Cubic NiNaF3 from first principles

NiNaF3 was modelled from MgHgF3 (Pm-3m; itself a randomly generated crystal) by replacing Mg by Ni, then replacing Hg by Na.

The geometry is from PBEsol (Quantum ESPRESSO, 50 Ry cutoff) under symmetry constraints. Values from PBE+U (GPAW; U = 6.2 eV on Ni 3d) and the machine-learned potential MACE-MPA-0 follow a separate relaxation.

Computing times, on virtual CPUs of a shared server
Method | k-points | One run
PBEsol (Quantum ESPRESSO) | 9×9×9 | 72 s on 1 CPU
PBE+U (GPAW) | 9×9×9 | not given
r2SCAN (VASP) | 9×9×9 | not given
HSE06 (VASP) | 5×5×5 | not given
MACE-MPA-0 | n/a | under 1 s on 1 CPU
One run is the wall time to compute the 5-atom cell from scratch, at fixed geometry with those k-points, plus any analysis of its bands, orbitals and charges, which differs between methods.

A machine-learned potential finds that this structure, once disturbed, distorts and gains at least 66 meV per atom. The properties listed below are for a state without spin. A further run found that under PBEsol a magnetic state lies lower, so the missing moment comes from the set-up and isn't that functional's prediction.

The crystal is cubic (Pm-3m). Its primitive cell in fractional coordinates:
a, b, c = 3.884, 3.884, 3.884 Å; α, β, γ = 90°, 90°, 90°
F 0.5 0.5 0
F 0 0.5 0.5
F 0.5 0 0.5
Ni 0.5 0.5 0.5
Na 0 0 0

Ni has 6 F at 1.94 Å.

Formation energy (eV/atom): PBEsol gives −1.981
Volume per atom (Å³): PBEsol gives 11.72, PBE+U gives 12.20, MACE-MPA-0 gives 12.77
Bulk modulus (GPa): PBEsol gives 96, PBE+U gives 84, MACE-MPA-0 gives 87
Shear modulus (GPa): PBEsol gives 32, PBE+U gives 45, MACE-MPA-0 gives 40
Debye temperature from elasticity (K): PBEsol gives 419, PBE+U gives 498, MACE-MPA-0 gives 475
Highest TO phonon at Γ (cm⁻¹): PBEsol gives 528, PBE+U gives 485, MACE-MPA-0 gives 485

It has no band gap in PBEsol.

A sample of this composition has been made, with a cell that fits Cmcm (Lindsay-Scott et al., 2014).

At 0 K, PBEsol finds a vibration that is very soft or unstable, though PBEsol in the program VASP finds no imaginary vibration at the zone centre.